Relaxed structures from a DFT study of Li on Al's site in Al2O3 (R-3c)

They can include metastable forms and reference structures, such as a clean host or a free molecule. Learned potentials proposed many of the starting structures, and made any amorphous part.

A periodic cell (Al31LiO48, charge -2), relaxed in r2SCAN:
80
Lattice="-4.7595 -8.2436 0 -9.5189 0 0 -4.7595 -2.7479 -8.6638" pbc="T T T"
Al -9.506 -8.266 -8.4
Al -14.276 -8.245 -8.417
Al -11.919 -4.121 -8.401
Al -7.125 -4.102 -8.403
O -13.384 -9.603 -7.582
O -8.524 -9.542 -7.616
O -15.898 -8.336 -7.584
O -11.164 -8.343 -7.585
O -13.545 -6.793 -7.584
O -8.78 -6.75 -7.58
O -10.97 -5.508 -7.58
O -6.228 -5.499 -7.582
O -13.517 -4.334 -7.616
O -8.799 -4.233 -7.579
O -11.158 -2.646 -7.584
O -6.508 -2.615 -7.615
Li -4.757 -2.751 -6.875
Al -11.915 -6.882 -6.738
Al -7.118 -6.881 -6.738
Al -9.518 -2.728 -6.738
Al -16.742 -9.664 -6.268
Al -11.817 -9.671 -6.268
Al -9.517 -5.497 -6.259
Al -14.275 -5.401 -6.27
O -15.023 -9.73 -5.418
O -12.618 -8.148 -5.419
O -7.861 -8.125 -5.408
O -15.189 -6.857 -5.418
O -10.436 -6.864 -5.408
O -12.621 -5.618 -5.409
O -7.874 -5.611 -5.408
O -10.241 -4.017 -5.409
O -8.069 -2.75 -5.408
O -10.277 -9.678 -5.341
O -5.518 -4.066 -5.339
O -12.757 -2.75 -5.341
Al -9.519 -8.25 -4.568
Al -14.276 -8.245 -4.598
Al -11.9 -4.12 -4.568
Al -7.133 -4.124 -4.566
Al -4.758 -2.751 -4.234
Al -11.899 -6.874 -4.096
Al -7.133 -6.872 -4.096
Al -9.518 -2.745 -4.096
O -6.214 -8.247 -3.252
O -13.55 -6.982 -3.253
O -8.791 -6.976 -3.253
O -11.159 -5.386 -3.254
O -8.6 -4.13 -3.253
O -8.786 -1.262 -3.252
O -10.986 -8.222 -3.216
O -6.422 -5.408 -3.215
O -3.83 -4.116 -3.244
O -11.141 -2.861 -3.216
O -6.404 -2.868 -3.245
O -4.036 -1.262 -3.244
Al -9.516 -5.497 -2.4
Al -4.747 -5.485 -2.406
Al -7.13 -1.389 -2.407
Al -2.391 -1.374 -2.408
Al -9.528 -8.25 -1.931
Al -14.276 -8.245 -1.919
Al -11.895 -4.11 -1.931
Al -7.126 -4.131 -1.931
O -12.624 -8.36 -1.087
O -7.882 -8.353 -1.112
O -10.252 -6.757 -1.085
O -5.483 -6.757 -1.087
O -12.806 -5.485 -1.113
O -8.056 -5.505 -1.085
O -10.239 -4.229 -1.086
O -5.481 -4.236 -1.077
O -7.86 -2.654 -1.113
O -3.107 -2.634 -1.075
O -10.441 -1.375 -1.087
O -5.682 -1.379 -1.076
Al -11.91 -6.856 -0.223
Al -7.141 -6.89 -0.224
Al -9.496 -2.744 -0.225
Al -4.757 -2.749 -0.236

A periodic cell (Al31LiO48, atomic moments summing to 1.7 μB), relaxed in r2SCAN:
80
Lattice="-4.7595 -8.2436 0 -9.5189 0 0 -4.7595 -2.7479 -8.6638" pbc="T T T"
Al -14.276 -8.245 -8.444
Al -9.518 -8.239 -8.417
Al -11.887 -4.127 -8.422
Al -7.141 -4.125 -8.417
O -13.374 -9.607 -7.576
O -8.521 -9.521 -7.605
O -11.167 -8.352 -7.584
O -15.907 -8.342 -7.583
O -13.544 -6.777 -7.573
O -8.782 -6.751 -7.582
O -10.966 -5.507 -7.584
O -6.217 -5.497 -7.581
O -13.499 -4.345 -7.612
O -8.799 -4.234 -7.583
O -11.166 -2.641 -7.582
O -6.526 -2.624 -7.596
Li -4.756 -2.73 -6.804
Al -11.895 -6.873 -6.736
Al -7.131 -6.872 -6.738
Al -9.522 -2.746 -6.737
Al -16.705 -9.653 -6.261
Al -11.853 -9.638 -6.261
Al -14.282 -5.45 -6.265
Al -9.517 -5.496 -6.26
O -15.016 -9.731 -5.421
O -12.622 -8.136 -5.417
O -7.862 -8.133 -5.416
O -15.195 -6.865 -5.418
O -10.438 -6.867 -5.412
O -12.628 -5.609 -5.417
O -7.872 -5.61 -5.411
O -10.241 -4.015 -5.409
O -8.066 -2.744 -5.418
O -10.285 -9.687 -5.333
O -5.51 -4.075 -5.318
O -12.771 -2.742 -5.339
Al -14.277 -8.245 -4.587
Al -9.504 -8.231 -4.563
Al -11.89 -4.133 -4.564
Al -7.167 -4.118 -4.562
Al -4.754 -2.749 -4.162
Al -11.901 -6.874 -4.092
Al -7.129 -6.876 -4.098
Al -9.523 -2.743 -4.091
O -6.212 -8.247 -3.251
O -13.548 -6.983 -3.251
O -8.783 -6.978 -3.254
O -11.162 -5.389 -3.255
O -8.598 -4.124 -3.254
O -6.408 -2.863 -3.253
O -8.787 -1.264 -3.254
O -4.03 -1.263 -3.251
O -10.982 -8.233 -3.229
O -6.409 -5.4 -3.23
O -3.834 -4.12 -3.247
O -11.152 -2.863 -3.225
Al -9.516 -5.498 -2.418
Al -4.741 -5.49 -2.409
Al -7.137 -1.388 -2.411
Al -2.387 -1.372 -2.41
Al -9.519 -8.253 -1.928
Al -14.276 -8.247 -1.926
Al -11.897 -4.114 -1.926
Al -7.128 -4.124 -1.925
O -12.628 -8.365 -1.085
O -7.876 -8.355 -1.103
O -10.247 -6.762 -1.09
O -5.478 -6.762 -1.077
O -12.809 -5.493 -1.105
O -8.055 -5.502 -1.091
O -10.24 -4.232 -1.091
O -5.483 -4.237 -1.083
O -7.864 -2.651 -1.107
O -3.106 -2.636 -1.08
O -10.443 -1.366 -1.079
O -5.681 -1.379 -1.082
Al -7.135 -6.88 -0.25
Al -9.515 -2.742 -0.257
Al -11.9 -6.872 -0.25
Al -4.755 -2.75 -0.245

A periodic cell (Al31LiO48, charge +2, atomic moments summing to 1.8 μB), relaxed in r2SCAN:
80
Lattice="-4.7595 -8.2436 0 -9.5189 0 0 -4.7595 -2.7479 -8.6638" pbc="T T T"
Al -9.662 -8.155 -8.499
Al -7.128 -4.209 -8.501
Al -14.287 -8.239 -8.42
Al -11.883 -4.115 -8.431
O -10.958 -10.623 -7.64
O -9.611 -10.015 -7.635
O -13.33 -9.63 -7.602
O -16.013 -8.425 -7.581
O -11.254 -8.249 -7.614
O -13.565 -6.777 -7.558
O -8.818 -6.79 -7.586
O -10.95 -5.464 -7.577
O -6.225 -5.499 -7.568
O -13.483 -4.42 -7.604
O -8.74 -4.221 -7.592
O -11.257 -2.591 -7.553
Al -7.166 -6.893 -6.745
Al -11.905 -6.806 -6.718
Al -9.475 -2.758 -6.734
Li -4.536 -3.063 -6.504
Al -11.881 -9.532 -6.239
Al -14.311 -5.512 -6.227
Al -9.507 -5.494 -6.247
Al -16.532 -9.66 -6.097
O -7.886 -8.185 -5.46
O -7.984 -2.738 -5.47
O -14.905 -9.731 -5.396
O -12.619 -8.098 -5.395
O -15.214 -6.911 -5.423
O -10.433 -6.846 -5.399
O -12.623 -5.591 -5.412
O -7.864 -5.632 -5.42
O -10.216 -3.993 -5.42
O -10.266 -9.653 -5.335
O -5.48 -4.092 -5.31
O -12.726 -2.709 -5.301
Al -7.138 -4.124 -4.585
Al -14.246 -8.226 -4.549
Al -9.488 -8.191 -4.545
Al -11.861 -4.123 -4.545
Al -11.884 -6.86 -4.085
Al -7.113 -6.866 -4.098
Al -4.718 -2.753 -4.106
Al -9.483 -2.734 -4.076
O -6.207 -8.257 -3.262
O -8.753 -6.98 -3.25
O -6.412 -5.381 -3.253
O -8.579 -4.109 -3.271
O -6.385 -2.835 -3.266
O -10.967 -8.231 -3.23
O -13.536 -6.971 -3.244
O -11.159 -5.39 -3.223
O -3.806 -4.133 -3.218
O -11.114 -2.865 -3.21
O -4.018 -1.25 -3.227
O -8.764 -1.245 -3.232
Al -9.492 -5.484 -2.43
Al -4.763 -5.49 -2.446
Al -7.118 -1.376 -2.414
Al -2.36 -1.388 -2.438
Al -7.13 -4.088 -1.962
Al -9.475 -8.261 -1.932
Al -14.278 -8.232 -1.927
Al -11.902 -4.14 -1.907
O -5.558 -6.717 -1.163
O -7.829 -8.362 -1.052
O -10.177 -6.766 -1.095
O -8.077 -5.442 -1.117
O -10.265 -4.256 -1.055
O -5.489 -4.194 -1.117
O -3.11 -2.652 -1.09
O -7.854 -2.627 -1.109
O -10.423 -1.363 -1.05
O -5.678 -1.339 -1.068
O -12.65 -8.322 -1.03
O -12.855 -5.557 -1.001
Al -11.772 -6.88 -0.339
Al -7.204 -6.796 -0.318
Al -9.499 -2.772 -0.269
Al -4.764 -2.723 -0.249

A periodic cell (Al31LiO48, charge -1, atomic moments summing to 0.9 μB), relaxed in r2SCAN:
80
Lattice="-4.7595 -8.2436 0 -9.5189 0 0 -4.7595 -2.7479 -8.6638" pbc="T T T"
Al -9.507 -8.254 -8.408
Al -14.276 -8.247 -8.43
Al -11.898 -4.125 -8.415
Al -7.133 -4.109 -8.407
O -13.377 -9.6 -7.576
O -8.521 -9.536 -7.613
O -15.9 -8.334 -7.585
O -11.161 -8.348 -7.583
O -13.544 -6.781 -7.578
O -8.78 -6.749 -7.58
O -10.969 -5.509 -7.582
O -6.222 -5.497 -7.583
O -13.505 -4.341 -7.613
O -8.801 -4.233 -7.581
O -11.161 -2.644 -7.585
O -6.513 -2.623 -7.606
Li -4.76 -2.74 -6.861
Al -11.902 -6.88 -6.736
Al -7.125 -6.876 -6.739
Al -9.519 -2.734 -6.737
Al -16.723 -9.658 -6.269
Al -11.832 -9.661 -6.269
Al -9.517 -5.496 -6.26
Al -14.281 -5.427 -6.263
O -15.022 -9.73 -5.42
O -12.62 -8.144 -5.418
O -7.862 -8.129 -5.413
O -15.193 -6.86 -5.417
O -10.437 -6.865 -5.409
O -12.626 -5.616 -5.414
O -7.871 -5.609 -5.411
O -10.243 -4.017 -5.41
O -8.071 -2.746 -5.409
O -10.283 -9.684 -5.335
O -5.511 -4.071 -5.33
O -12.761 -2.747 -5.335
Al -14.277 -8.246 -4.591
Al -9.513 -8.242 -4.565
Al -11.894 -4.132 -4.564
Al -7.148 -4.12 -4.564
Al -4.757 -2.75 -4.197
Al -11.899 -6.876 -4.092
Al -7.133 -6.873 -4.094
Al -9.52 -2.746 -4.095
O -6.215 -8.247 -3.253
O -13.549 -6.982 -3.253
O -8.789 -6.977 -3.253
O -11.162 -5.388 -3.253
O -8.598 -4.128 -3.252
O -8.787 -1.263 -3.254
O -10.985 -8.229 -3.221
O -6.416 -5.404 -3.221
O -3.831 -4.117 -3.246
O -11.149 -2.86 -3.223
O -6.405 -2.868 -3.247
O -4.034 -1.264 -3.246
Al -9.517 -5.498 -2.408
Al -4.745 -5.486 -2.407
Al -7.133 -1.389 -2.411
Al -2.391 -1.371 -2.407
Al -9.525 -8.251 -1.928
Al -14.277 -8.245 -1.925
Al -11.898 -4.112 -1.929
Al -7.127 -4.128 -1.927
O -12.626 -8.363 -1.085
O -7.88 -8.351 -1.107
O -10.25 -6.757 -1.087
O -5.481 -6.76 -1.084
O -12.807 -5.487 -1.11
O -8.057 -5.502 -1.085
O -10.24 -4.229 -1.09
O -5.482 -4.236 -1.078
O -7.864 -2.652 -1.109
O -3.106 -2.633 -1.077
O -10.441 -1.37 -1.085
O -5.681 -1.38 -1.079
Al -11.905 -6.859 -0.235
Al -7.137 -6.886 -0.231
Al -4.755 -2.75 -0.24
Al -9.51 -2.743 -0.244

A periodic cell (Al31LiO48, charge +1, atomic moments summing to 2.6 μB), relaxed in r2SCAN:
80
Lattice="-4.7595 -8.2436 0 -9.5189 0 0 -4.7595 -2.7479 -8.6638" pbc="T T T"
Al -14.277 -8.247 -8.452
Al -9.524 -8.225 -8.429
Al -11.876 -4.129 -8.426
Al -7.149 -4.14 -8.433
O -13.37 -9.611 -7.571
O -8.519 -9.509 -7.605
O -11.165 -8.358 -7.58
O -15.914 -8.343 -7.585
O -13.542 -6.776 -7.579
O -8.782 -6.75 -7.583
O -10.966 -5.506 -7.582
O -6.211 -5.49 -7.575
O -13.497 -4.357 -7.604
O -8.794 -4.232 -7.584
O -11.174 -2.639 -7.581
O -6.538 -2.622 -7.603
Li -4.752 -2.736 -6.81
Al -11.888 -6.873 -6.737
Al -7.135 -6.866 -6.74
Al -9.527 -2.754 -6.734
Al -16.685 -9.649 -6.259
Al -11.865 -9.62 -6.258
Al -14.281 -5.471 -6.263
Al -9.517 -5.497 -6.26
O -15.008 -9.732 -5.416
O -12.626 -8.131 -5.416
O -7.861 -8.136 -5.424
O -15.2 -6.869 -5.418
O -10.437 -6.87 -5.413
O -12.628 -5.607 -5.42
O -7.869 -5.609 -5.41
O -10.242 -4.015 -5.409
O -8.06 -2.742 -5.427
O -10.294 -9.694 -5.318
O -5.511 -4.086 -5.301
O -12.771 -2.741 -5.332
Al -14.277 -8.244 -4.579
Al -9.493 -8.221 -4.561
Al -11.882 -4.143 -4.555
Al -7.188 -4.114 -4.556
Al -11.905 -6.876 -4.096
Al -7.129 -6.88 -4.1
Al -9.523 -2.743 -4.09
Al -4.755 -2.75 -4.13
O -6.212 -8.246 -3.25
O -13.548 -6.981 -3.251
O -8.781 -6.98 -3.256
O -11.164 -5.393 -3.255
O -8.598 -4.123 -3.25
O -6.411 -2.865 -3.25
O -8.788 -1.265 -3.252
O -4.025 -1.26 -3.255
O -10.982 -8.244 -3.237
O -6.4 -5.396 -3.238
O -3.831 -4.125 -3.25
O -11.155 -2.856 -3.231
Al -9.517 -5.5 -2.424
Al -4.734 -5.491 -2.406
Al -7.141 -1.393 -2.407
Al -2.386 -1.367 -2.407
Al -9.516 -8.252 -1.924
Al -14.276 -8.244 -1.932
Al -11.9 -4.115 -1.925
Al -7.129 -4.119 -1.922
O -12.632 -8.365 -1.075
O -7.875 -8.351 -1.101
O -10.244 -6.761 -1.094
O -5.478 -6.765 -1.073
O -12.808 -5.493 -1.104
O -8.057 -5.498 -1.096
O -10.244 -4.235 -1.091
O -5.483 -4.235 -1.087
O -7.867 -2.648 -1.1
O -3.108 -2.637 -1.085
O -10.441 -1.359 -1.073
O -5.68 -1.376 -1.087
Al -11.893 -6.87 -0.263
Al -7.139 -6.87 -0.264
Al -9.521 -2.745 -0.267
Al -4.757 -2.747 -0.246

A periodic cell (Al75LiO114, charge -2), relaxed in r2SCAN:
190
Lattice="7.1392 9.6176 4.3319 11.8987 -1.3739 -4.3319 -4.7595 10.9915 -4.3319" pbc="T T T"
O 7.901 8.018 -7.613
O 5.372 9.757 -7.613
O 8.142 11.078 -7.612
Li 7.138 9.617 -6.873
Al 7.141 6.968 -6.261
Al 4.843 10.94 -6.261
Al 9.432 10.944 -6.261
O 8.792 4.223 -5.406
O 6.217 5.503 -5.416
O 10.98 5.488 -5.41
O 8.799 6.747 -5.403
O 4.017 6.754 -5.4
O 11.179 8.346 -5.4
O 1.641 8.355 -5.41
O 3.822 9.614 -5.404
O 1.64 10.883 -5.406
O 11.162 10.877 -5.416
O 4.036 12.473 -5.416
O 8.794 12.492 -5.403
O 10.983 13.747 -5.406
O 6.219 13.753 -5.4
O 8.793 15.01 -5.41
O 6.379 8.299 -5.327
O 8.66 9.62 -5.327
O 6.375 10.935 -5.327
Al 7.136 4.136 -4.579
Al 11.897 4.115 -4.565
Al -0.007 8.249 -4.566
Al 4.767 8.245 -4.561
Al 9.513 8.25 -4.561
Al 2.392 12.361 -4.579
Al 7.136 12.358 -4.561
Al 11.887 12.357 -4.579
Al 9.525 16.49 -4.565
Al 7.138 9.618 -4.228
Al 11.91 1.35 -4.062
Al 4.763 5.501 -4.091
Al 9.518 5.498 -4.091
Al -2.408 9.619 -4.062
Al 2.381 9.617 -4.09
Al 11.891 9.618 -4.091
Al 4.761 13.734 -4.091
Al 9.516 13.738 -4.09
Al 11.912 17.884 -4.062
O 8.016 0.03 -3.245
O 10.25 1.277 -3.25
O 7.864 2.869 -3.247
O 12.63 2.876 -3.247
O 5.68 4.122 -3.248
O 10.438 4.124 -3.241
O 3.106 5.384 -3.245
O 7.866 5.389 -3.243
O 12.629 5.39 -3.244
O 0.732 6.977 -3.244
O 5.467 6.96 -3.206
O 10.253 6.974 -3.239
O -1.446 8.233 -3.247
O 3.292 8.242 -3.239
O 8.069 8.244 -3.229
O 12.821 8.243 -3.245
O 0.73 9.508 -3.241
O 5.483 9.499 -3.229
O 10.276 9.499 -3.206
O -1.641 11.093 -3.25
O 3.112 11.102 -3.243
O 7.863 11.111 -3.229
O 12.627 11.102 -3.248
O 0.931 12.364 -3.247
O 5.673 12.395 -3.206
O 10.438 12.362 -3.243
O 3.108 13.629 -3.248
O 7.871 13.637 -3.239
O 12.62 13.621 -3.247
O -1.604 13.652 -3.245
O 5.488 15.226 -3.245
O 10.247 15.222 -3.241
O 15.003 15.172 -3.245
O 8.055 16.487 -3.244
O 12.806 16.483 -3.249
O 10.231 17.745 -3.247
Al 9.518 2.732 -2.399
Al 14.285 2.728 -2.404
Al 4.757 2.751 -2.401
Al -2.401 6.874 -2.404
Al 2.38 6.871 -2.4
Al 7.137 6.885 -2.412
Al 11.896 6.87 -2.4
Al -0.015 11 -2.4
Al 4.772 10.985 -2.412
Al 9.506 10.983 -2.412
Al 14.276 10.989 -2.401
Al 2.382 15.114 -2.401
Al 7.139 15.112 -2.4
Al 11.912 15.121 -2.399
Al 9.532 19.251 -2.404
Al 4.752 0.001 -1.917
Al 2.383 4.126 -1.926
Al 7.141 4.127 -1.927
Al 11.902 4.119 -1.922
Al -0.005 8.241 -1.922
Al 4.764 8.248 -1.925
Al 9.512 8.246 -1.925
Al 14.272 8.245 -1.926
Al 2.381 12.361 -1.927
Al 7.14 12.359 -1.925
Al 11.892 12.366 -1.927
Al 16.66 12.36 -1.917
Al 0.003 16.492 -1.917
Al 4.76 16.482 -1.927
Al 9.518 16.492 -1.922
O 4.029 1.492 -1.081
O 6.221 2.749 -1.082
O 1.467 2.765 -1.108
O -0.729 4.013 -1.08
O 4.039 4.021 -1.088
O 8.788 4.013 -1.079
O 1.652 5.61 -1.08
O 6.414 5.606 -1.074
O 11.171 5.606 -1.079
O 15.926 5.607 -1.08
O 3.834 6.873 -1.073
O 8.599 6.868 -1.073
O 13.353 6.87 -1.08
O 1.648 8.132 -1.079
O 6.41 8.131 -1.068
O 11.168 8.128 -1.073
O 15.908 8.132 -1.108
O 4.027 9.728 -1.073
O 8.79 9.73 -1.068
O 13.536 9.732 -1.088
O 1.459 10.992 -1.079
O 6.215 10.992 -1.068
O 10.975 10.996 -1.074
O 15.731 10.988 -1.081
O 4.027 12.251 -1.074
O 8.789 12.258 -1.073
O 13.546 12.258 -1.082
O 1.649 13.847 -1.082
O 11.168 13.849 -1.079
O 6.414 13.852 -1.073
O 3.841 15.101 -1.089
O 8.597 15.116 -1.079
O 1.656 16.374 -1.081
O 6.41 16.373 -1.08
O 4.04 17.956 -1.108
O 6.218 19.233 -1.08
Al 2.367 1.392 -0.214
Al 4.762 5.5 -0.235
Al 9.52 5.495 -0.238
Al 2.377 9.617 -0.238
Al 7.138 9.618 -0.228
Al 11.893 9.619 -0.235
Al 16.648 9.599 -0.214
Al 4.76 13.735 -0.235
Al 9.518 13.742 -0.238
Al 2.4 17.863 -0.215
Al 4.768 2.748 0.246
Al 2.38 6.867 0.246
Al 7.14 6.871 0.244
Al 11.899 6.872 0.246
Al 4.759 10.99 0.244
Al 9.517 10.992 0.244
Al 14.273 11 0.246
Al 2.374 15.105 0.246
Al 7.136 15.114 0.246
O 5.497 4.238 1.084
O 3.303 5.495 1.088
O 8.062 5.492 1.081
O 5.487 6.761 1.088
O 10.251 6.757 1.082
O 3.105 8.352 1.082
O 7.868 8.354 1.088
O 12.626 8.358 1.088
O 5.679 9.618 1.088
O 10.438 9.616 1.088
O 3.104 10.881 1.081
O 7.868 10.881 1.088
O 12.617 10.886 1.084
O 5.49 12.476 1.088
O 10.25 12.48 1.081
O 3.3 13.729 1.084
O 8.059 13.744 1.082
O 5.486 15 1.088
Al 4.757 8.248 1.944
Al 9.515 8.24 1.944
Al 7.143 12.365 1.944
Al 7.138 9.618 2.432
O 6.213 8.239 3.247
O 8.795 9.506 3.247
O 6.407 11.109 3.247

A periodic cell (Al31LiO48, charge -2), relaxed in HSE06:
80
Lattice="-4.7595 -8.2436 0 -9.5189 0 0 -4.7595 -2.7479 -8.6638" pbc="T T T"
Al -9.502 -8.265 -8.4
Al -14.276 -8.245 -8.418
Al -11.92 -4.126 -8.401
Al -7.127 -4.101 -8.401
O -13.385 -9.604 -7.583
O -8.517 -9.537 -7.619
O -15.898 -8.335 -7.585
O -11.161 -8.346 -7.584
O -13.545 -6.794 -7.585
O -8.78 -6.747 -7.579
O -10.968 -5.51 -7.579
O -6.225 -5.497 -7.582
O -13.514 -4.341 -7.62
O -8.801 -4.232 -7.579
O -11.163 -2.646 -7.584
O -6.517 -2.611 -7.62
Li -4.758 -2.75 -6.883
Al -11.915 -6.884 -6.737
Al -7.116 -6.88 -6.737
Al -9.52 -2.728 -6.737
Al -16.741 -9.664 -6.267
Al -11.815 -9.67 -6.267
Al -9.516 -5.497 -6.259
Al -14.273 -5.401 -6.269
O -15.018 -9.732 -5.416
O -12.618 -8.146 -5.416
O -7.863 -8.124 -5.409
O -15.192 -6.859 -5.416
O -10.438 -6.864 -5.408
O -12.617 -5.618 -5.409
O -7.873 -5.613 -5.407
O -10.241 -4.017 -5.408
O -8.07 -2.751 -5.408
O -10.276 -9.677 -5.338
O -5.518 -4.067 -5.337
O -12.757 -2.75 -5.338
Al -9.521 -8.251 -4.567
Al -14.276 -8.244 -4.598
Al -11.899 -4.117 -4.568
Al -7.131 -4.124 -4.568
Al -4.758 -2.75 -4.234
Al -11.899 -6.873 -4.097
Al -7.134 -6.873 -4.097
Al -9.517 -2.746 -4.097
O -6.213 -8.247 -3.252
O -13.549 -6.983 -3.252
O -8.792 -6.976 -3.252
O -11.161 -5.383 -3.253
O -8.597 -4.13 -3.253
O -8.788 -1.26 -3.252
O -10.987 -8.223 -3.216
O -6.422 -5.407 -3.217
O -3.827 -4.12 -3.245
O -11.142 -2.86 -3.216
O -6.408 -2.868 -3.245
O -4.036 -1.258 -3.245
Al -9.517 -5.497 -2.4
Al -4.748 -5.486 -2.406
Al -7.131 -1.389 -2.406
Al -2.392 -1.373 -2.407
Al -9.529 -8.251 -1.932
Al -14.276 -8.245 -1.918
Al -11.895 -4.109 -1.931
Al -7.124 -4.132 -1.931
O -12.624 -8.363 -1.086
O -7.883 -8.355 -1.111
O -10.252 -6.757 -1.087
O -5.482 -6.758 -1.086
O -12.807 -5.482 -1.113
O -8.058 -5.505 -1.087
O -10.239 -4.231 -1.087
O -5.479 -4.237 -1.077
O -7.859 -2.656 -1.114
O -3.108 -2.632 -1.077
O -10.443 -1.373 -1.086
O -5.683 -1.38 -1.077
Al -11.911 -6.855 -0.223
Al -7.143 -6.891 -0.223
Al -9.495 -2.744 -0.224
Al -4.757 -2.749 -0.236

A periodic cell (Al31LiO48, charge -1, net moment 1 μB), relaxed in HSE06:
80
Lattice="-4.7595 -8.2436 0 -9.5189 0 0 -4.7595 -2.7479 -8.6638" pbc="T T T"
Al -9.506 -8.258 -8.402
Al -14.287 -8.248 -8.422
Al -11.913 -4.139 -8.409
Al -7.126 -4.104 -8.398
O -13.404 -9.616 -7.59
O -8.554 -9.539 -7.584
O -11.166 -8.355 -7.57
O -15.91 -8.345 -7.582
O -13.548 -6.805 -7.586
O -8.78 -6.748 -7.579
O -10.965 -5.513 -7.582
O -6.223 -5.495 -7.579
O -13.502 -4.364 -7.626
O -8.802 -4.231 -7.58
O -11.185 -2.651 -7.579
O -6.515 -2.602 -7.605
Li -4.736 -2.828 -6.985
Al -11.916 -6.872 -6.747
Al -7.118 -6.878 -6.74
Al -9.548 -2.745 -6.738
Al -16.74 -9.66 -6.263
Al -11.938 -9.654 -6.341
Al -9.513 -5.497 -6.264
Al -14.277 -5.403 -6.268
O -15.027 -9.735 -5.417
O -12.622 -8.153 -5.426
O -7.871 -8.125 -5.405
O -15.191 -6.858 -5.415
O -10.43 -6.863 -5.404
O -12.619 -5.615 -5.41
O -7.869 -5.61 -5.406
O -10.247 -4.017 -5.414
O -8.072 -2.743 -5.412
O -10.346 -9.621 -5.278
O -5.511 -4.039 -5.342
O -12.795 -2.729 -5.325
Al -14.281 -8.25 -4.593
Al -11.895 -4.115 -4.57
Al -7.133 -4.119 -4.578
Al -9.463 -8.158 -4.512
Al -4.725 -2.807 -4.16
Al -11.907 -6.865 -4.11
Al -7.105 -6.858 -4.095
Al -9.518 -2.747 -4.095
O -10.976 -8.262 -3.276
O -6.213 -8.247 -3.251
O -13.543 -6.988 -3.254
O -11.157 -5.395 -3.253
O -8.59 -4.128 -3.256
O -6.391 -2.846 -3.266
O -8.786 -1.265 -3.254
O -8.773 -6.968 -3.238
O -6.409 -5.394 -3.219
O -3.819 -4.138 -3.232
O -11.145 -2.868 -3.222
O -4.036 -1.258 -3.249
Al -9.516 -5.492 -2.397
Al -4.744 -5.503 -2.395
Al -7.14 -1.396 -2.398
Al -2.382 -1.381 -2.403
Al -14.274 -8.254 -1.923
Al -9.517 -8.263 -1.906
Al -11.892 -4.122 -1.923
Al -7.124 -4.139 -1.933
O -12.62 -8.363 -1.092
O -7.874 -8.362 -1.105
O -10.262 -6.774 -1.095
O -5.479 -6.764 -1.088
O -12.81 -5.494 -1.099
O -8.058 -5.511 -1.086
O -10.239 -4.241 -1.085
O -5.482 -4.24 -1.077
O -7.854 -2.662 -1.121
O -3.107 -2.639 -1.081
O -10.439 -1.377 -1.082
O -5.682 -1.383 -1.079
Al -7.133 -6.893 -0.25
Al -11.919 -6.864 -0.213
Al -9.493 -2.755 -0.226
Al -4.752 -2.755 -0.236

A periodic cell (Al31LiO48, net moment 2 μB), relaxed in HSE06:
80
Lattice="-4.7595 -8.2436 0 -9.5189 0 0 -4.7595 -2.7479 -8.6638" pbc="T T T"
Al -11.81 -4.112 -8.475
Al -14.272 -8.262 -8.444
Al -9.498 -8.262 -8.413
Al -7.133 -4.099 -8.387
O -13.365 -9.594 -7.58
O -8.503 -9.53 -7.626
O -11.149 -8.358 -7.577
O -15.881 -8.326 -7.59
O -13.515 -6.721 -7.589
O -8.785 -6.745 -7.589
O -10.969 -5.504 -7.59
O -6.196 -5.493 -7.561
O -13.46 -4.414 -7.62
O -8.797 -4.23 -7.577
O -11.157 -2.642 -7.59
O -6.483 -2.64 -7.571
Li -4.738 -2.558 -6.797
Al -11.861 -6.889 -6.725
Al -7.149 -6.895 -6.75
Al -9.519 -2.727 -6.739
Al -16.727 -9.663 -6.266
Al -11.836 -9.661 -6.257
Al -14.289 -5.575 -6.264
Al -9.518 -5.483 -6.263
O -15.026 -9.737 -5.417
O -12.627 -8.134 -5.423
O -7.876 -8.134 -5.416
O -15.206 -6.893 -5.413
O -10.444 -6.86 -5.414
O -12.645 -5.613 -5.426
O -7.88 -5.613 -5.408
O -10.254 -4.014 -5.408
O -12.81 -2.766 -5.368
O -8.077 -2.751 -5.407
O -10.284 -9.717 -5.322
O -5.543 -4.163 -5.275
Al -14.275 -8.266 -4.579
Al -9.532 -8.239 -4.571
Al -11.914 -4.121 -4.584
Al -7.255 -4.122 -4.518
Al -11.907 -6.874 -4.088
Al -7.145 -6.896 -4.105
Al -9.556 -2.736 -4.099
Al -4.732 -2.689 -4.132
O -8.789 -6.973 -3.254
O -11.178 -5.378 -3.263
O -6.401 -5.383 -3.276
O -3.859 -4.115 -3.27
O -6.415 -2.872 -3.255
O -8.797 -1.262 -3.254
O -10.983 -8.223 -3.226
O -6.215 -8.245 -3.244
O -13.55 -6.983 -3.25
O -8.62 -4.119 -3.239
O -11.168 -2.854 -3.221
O -4.026 -1.24 -3.23
Al -9.529 -5.504 -2.415
Al -4.742 -5.49 -2.398
Al -7.138 -1.381 -2.439
Al -2.384 -1.363 -2.39
Al -14.273 -8.231 -1.921
Al -9.513 -8.24 -1.926
Al -11.898 -4.111 -1.944
Al -7.119 -4.118 -1.907
O -12.623 -8.374 -1.069
O -7.867 -8.352 -1.089
O -10.245 -6.756 -1.09
O -5.483 -6.752 -1.089
O -12.806 -5.479 -1.121
O -8.048 -5.494 -1.086
O -10.242 -4.243 -1.098
O -5.478 -4.236 -1.089
O -7.862 -2.641 -1.112
O -3.091 -2.636 -1.077
O -10.428 -1.36 -1.068
O -5.663 -1.387 -1.095
Al -9.533 -2.764 -0.324
Al -7.128 -6.887 -0.216
Al -11.903 -6.843 -0.233
Al -4.73 -2.762 -0.244
